Crystal record: Hg4PTe2Br (Pmm2)

Hg4PTe2Br was built from Cd4PTe2Br (Pmm2; itself made from Cd2SeTe by substitution) by replacing Cd by Hg.

How was it computed?
Structure relaxed by PBE in the program Quantum ESPRESSO. Relaxed separately: the machine-learned potential PET-MAD-S 1.6.

Computing times, on virtual CPUs of a shared server
Method | k-points | One run
PBE (Quantum ESPRESSO) | 9×4×6 | 4.3 min on 8 CPUs
PET-MAD-S 1.6 | n/a | under 1 s on 1 CPU
One run is the wall time to compute the 8-atom cell from scratch, at fixed geometry with those k-points, plus any analysis of its bands, orbitals and charges, which differs between methods.

The density of states is a broadened average over interpolated bands, and can be 20% or more from the value at the Fermi level itself. The formation energy's elemental references include the Br2 molecule and orthorhombic P.

Where are the atoms?
The crystal is orthorhombic (Pmm2). Its primitive cell in JSON:
{"lattice_angstrom": [[4.5603, 0.0, 0.0], [0.0, 9.5082, 0.0], [0.0, 0.0, 6.4503]], "species": ["P", "Br", "Hg", "Hg", "Hg", "Hg", "Te", "Te"], "fractional": [[0.5, 0.0, 0.0145], [0.5, 0.5, 0.0156], [0.0, 0.0, 0.1794], [0.5, 0.8082, 0.751], [0.0, 0.5, 0.306], [0.5, 0.1918, 0.751], [0.0, 0.7624, 0.4913], [0.0, 0.2376, 0.4913]]}

What does the calculation predict?
Property | PBE | PET-MAD-S 1.6
Formation energy (eV/atom) | −0.145 | −0.198
Volume per atom (Å³) | 34.96 | 33.29
Bulk modulus (GPa) | n/a | 31
Density of states at E_F (states/eV per atom) | 0.02 | n/a

It has no band gap in PBE.

What is known of its stability?
At 0 K, PET-MAD-S 1.6 finds no imaginary vibration in a supercell of 32 atoms.